Relaxed structures: Mo2STe3

In Mo2STe3, every Mo atom was replaced by Sn or W. Each began in the structure of Mo2STe3, and the atoms and the lattice relaxed within its symmetry.

Sn2STe3 (P3m1), held on the lattice of Mo2STe3, relaxed in rev-vdW-DF2 (VASP):
{"group": "P3m1", "cell": {"a": 3.439, "c": 13.606}, "sites": [["S", "1a", 0, 0, 0.8982], ["Sn", "1a", 0, 0, 0.2409], ["Sn", "1b", "1/3", "2/3", 0.7766], ["Te", "1a", 0, 0, 0.5987], ["Te", "1b", "1/3", "2/3", 0.0722], ["Te", "1b", "1/3", "2/3", 0.4133]]}
